Relaxed structures: Sb4Se3Te3

In Sb4Se3Te3, every Sb atom was replaced by Sc, Ga or As. Each began in the structure of Sb4Se3Te3, and the atoms and the lattice relaxed within its symmetry.

Sb4Se3Te3 (Cm), relaxed in HSE06+D3 (VASP):
{"group": "Cm", "cell": {"a": 20.258, "b": 4.128, "c": 7.157, "beta": 96.86}, "sites": [["Sb", "2a", 0.0021, 0, 0.0008], ["Sb", "2a", 0.1776, 0.5, 0.898], ["Sb", "2a", 0.1814, 0, 0.3874], ["Sb", "2a", 0.4988, 0, 0.501], ["Se", "2a", 0.0899, 0.5, 0.1962], ["Se", "2a", 0.0908, 0, 0.6993], ["Se", "2a", 0.2527, 0, 0.0866], ["Te", "2a", 0.2659, 0.5, 0.5886], ["Te", "2a", 0.4137, 0.5, 0.3027], ["Te", "2a", 0.4145, 0, 0.8074]]}

Sb4Se3Te3 (Cm), relaxed in rVV10 (our DFT code):
{"group": "Cm", "cell": {"a": 20.082, "b": 4.256, "c": 7.365, "beta": 97.11}, "sites": [["Sb", "2a", 0.1817, 0.5, 0.9], ["Sb", "2a", 0.1835, 0, 0.3885], ["Sb", "2a", 0.4955, 0, 0.4985], ["Sb", "2a", 0.4988, 0.5, 0.9993], ["Se", "2a", 0.0897, 0.5, 0.1978], ["Se", "2a", 0.0914, 0, 0.6982], ["Se", "2a", 0.2595, 0, 0.089], ["Te", "2a", 0.2708, 0.5, 0.5909], ["Te", "2a", 0.4077, 0.5, 0.2985], ["Te", "2a", 0.4088, 0, 0.8072]]}

Sc4Se3Te3 (Cm), relaxed in HSE06+D3 (VASP):
{"group": "Cm", "cell": {"a": 20.049, "b": 3.959, "c": 6.846, "beta": 96.64}, "sites": [["Sc", "2a", 0.0037, 0.5, 0.5022], ["Sc", "2a", 0.0039, 0, 0.0004], ["Sc", "2a", 0.1767, 0, 0.3873], ["Sc", "2a", 0.1779, 0.5, 0.8998], ["Se", "2a", 0.0896, 0.5, 0.1979], ["Se", "2a", 0.0906, 0, 0.6968], ["Se", "2a", 0.2429, 0, 0.0818], ["Te", "2a", 0.2575, 0.5, 0.5871], ["Te", "2a", 0.4222, 0, 0.8081], ["Te", "2a", 0.4223, 0.5, 0.3067]]}

Sc4Se3Te3 (Cm), relaxed in rVV10 (our DFT code):
{"group": "Cm", "cell": {"a": 19.866, "b": 4.0, "c": 6.921, "beta": 96.73}, "sites": [["Sc", "2a", 0.0023, 0.5, 0.502], ["Sc", "2a", 0.0028, 0, 0.0001], ["Sc", "2a", 0.1778, 0, 0.3865], ["Sc", "2a", 0.1797, 0.5, 0.901], ["Se", "2a", 0.0895, 0.5, 0.1978], ["Se", "2a", 0.0906, 0, 0.6969], ["Se", "2a", 0.247, 0, 0.0831], ["Te", "2a", 0.2605, 0.5, 0.5878], ["Te", "2a", 0.4185, 0.5, 0.3051], ["Te", "2a", 0.4187, 0, 0.8078]]}

Sc4Se3Te3 (Cm), relaxed in r2SCAN+D3(BJ) (our DFT code):
{"group": "Cm", "cell": {"a": 19.788, "b": 3.954, "c": 6.843, "beta": 96.7}, "sites": [["Sc", "2a", 0.0031, 0.5, 0.5021], ["Sc", "2a", 0.0035, 0, 0.0004], ["Sc", "2a", 0.1771, 0, 0.3868], ["Sc", "2a", 0.1788, 0.5, 0.9004], ["Se", "2a", 0.0896, 0.5, 0.1978], ["Se", "2a", 0.0906, 0, 0.6968], ["Se", "2a", 0.2451, 0, 0.0826], ["Te", "2a", 0.2591, 0.5, 0.5875], ["Te", "2a", 0.4201, 0.5, 0.3057], ["Te", "2a", 0.4203, 0, 0.8079]]}

Ga4Se3Te3 (Cm), unstable to distortion according to a learned potential, relaxed in HSE06+D3 (VASP):
{"group": "Cm", "cell": {"a": 21.354, "b": 3.888, "c": 6.747, "beta": 93.1}, "sites": [["Ga", "2a", 0.1804, 0, 0.3832], ["Ga", "2a", 0.2123, 0.5, 0.0014], ["Ga", "2a", 0.4676, 0.5, 0.895], ["Ga", "2a", 0.499, 0, 0.5088], ["Se", "2a", 0.0604, 0, 0.7006], ["Se", "2a", 0.1195, 0.5, 0.1953], ["Se", "2a", 0.2684, 0, 0.1497], ["Te", "2a", 0.2307, 0.5, 0.6266], ["Te", "2a", 0.3992, 0, 0.7402], ["Te", "2a", 0.4498, 0.5, 0.2673]]}

Ga4Se3Te3 (Cm), unstable to distortion according to a learned potential, relaxed in rVV10 (our DFT code) (doubtful: it relaxed to a cell whose proportions differ from the given one's by over 8%):
{"group": "Cm", "cell": {"a": 20.358, "b": 4.015, "c": 6.866, "beta": 93.96}, "sites": [["Ga", "2a", 0.0321, 0, 0.0867], ["Ga", "2a", 0.287, 0, 0.0156], ["Ga", "2a", 0.3233, 0.5, 0.6339], ["Ga", "2a", 0.4978, 0, 0.4754], ["Se", "2a", 0.2274, 0.5, 0.8612], ["Se", "2a", 0.3887, 0, 0.8322], ["Se", "2a", 0.4312, 0.5, 0.2743], ["Te", "2a", 0.054, 0, 0.715], ["Te", "2a", 0.1046, 0.5, 0.2462], ["Te", "2a", 0.2665, 0, 0.3916]]}

Ga4Se3Te3 (Cm), unstable to distortion according to a learned potential, relaxed in r2SCAN+D3(BJ) (our DFT code):
{"group": "Cm", "cell": {"a": 20.851, "b": 3.898, "c": 6.729, "beta": 93.56}, "sites": [["Ga", "2a", 0.0009, 0.5, 0.5135], ["Ga", "2a", 0.1781, 0, 0.378], ["Ga", "2a", 0.2114, 0.5, 0.9963], ["Ga", "2a", 0.4692, 0.5, 0.9005], ["Se", "2a", 0.0646, 0, 0.7092], ["Se", "2a", 0.1155, 0.5, 0.1853], ["Se", "2a", 0.2687, 0, 0.1466], ["Te", "2a", 0.231, 0.5, 0.6212], ["Te", "2a", 0.3989, 0, 0.7452], ["Te", "2a", 0.4491, 0.5, 0.2722]]}

As4Se3Te3 (Cm), relaxed in rVV10 (our DFT code):
{"group": "Cm", "cell": {"a": 19.576, "b": 4.014, "c": 6.955, "beta": 97.18}, "sites": [["As", "2a", 0.0073, 0.5, 0.5037], ["As", "2a", 0.3139, 0.5, 0.6169], ["As", "2a", 0.3263, 0, 0.1], ["As", "2a", 0.4937, 0.5, 0.003], ["Se", "2a", 0.2464, 0.5, 0.9104], ["Se", "2a", 0.4092, 0.5, 0.2938], ["Se", "2a", 0.4095, 0, 0.8046], ["Te", "2a", 0.0838, 0.5, 0.1893], ["Te", "2a", 0.0876, 0, 0.7035], ["Te", "2a", 0.2349, 0, 0.4068]]}

As4Se3Te3 (Cm), held on the lattice of Sb4Se3Te3, relaxed in HSE06+D3 (VASP):
{"group": "Cm", "cell": {"a": 20.255, "b": 4.13, "c": 7.154, "beta": 96.87}, "sites": [["As", "2a", 0.0154, 0, 0.9832], ["As", "2a", 0.1628, 0.5, 0.9211], ["As", "2a", 0.1862, 0, 0.3765], ["As", "2a", 0.494, 0, 0.5084], ["Se", "2a", 0.0895, 0, 0.7316], ["Se", "2a", 0.0899, 0.5, 0.1684], ["Se", "2a", 0.2383, 0, 0.0895], ["Te", "2a", 0.2547, 0.5, 0.5576], ["Te", "2a", 0.4265, 0.5, 0.3229], ["Te", "2a", 0.43, 0, 0.8089]]}

As4Se3Te3 (Cm), held on the lattice of Sb4Se3Te3, relaxed in rVV10 (our DFT code):
{"group": "Cm", "cell": {"a": 20.08, "b": 4.257, "c": 7.366, "beta": 97.14}, "sites": [["As", "2a", 0.0114, 0, 0.9858], ["As", "2a", 0.1665, 0.5, 0.9177], ["As", "2a", 0.191, 0, 0.3779], ["As", "2a", 0.4891, 0, 0.5052], ["Se", "2a", 0.0896, 0.5, 0.1698], ["Se", "2a", 0.0906, 0, 0.7293], ["Se", "2a", 0.2469, 0, 0.0921], ["Te", "2a", 0.2603, 0.5, 0.57], ["Te", "2a", 0.4201, 0.5, 0.3127], ["Te", "2a", 0.4218, 0, 0.8074]]}

As4Se3Te3 (Cm), held on the lattice of Sb4Se3Te3, relaxed in r2SCAN+D3(BJ) (our DFT code):
{"group": "Cm", "cell": {"a": 20.248, "b": 4.156, "c": 7.189, "beta": 96.92}, "sites": [["As", "2a", 0.0147, 0, 0.9853], ["As", "2a", 0.1632, 0.5, 0.919], ["As", "2a", 0.1876, 0, 0.376], ["As", "2a", 0.4926, 0, 0.5086], ["Se", "2a", 0.0896, 0.5, 0.1685], ["Se", "2a", 0.09, 0, 0.7305], ["Se", "2a", 0.2406, 0, 0.09], ["Te", "2a", 0.2557, 0.5, 0.5621], ["Te", "2a", 0.4253, 0.5, 0.3186], ["Te", "2a", 0.4278, 0, 0.8093]]}
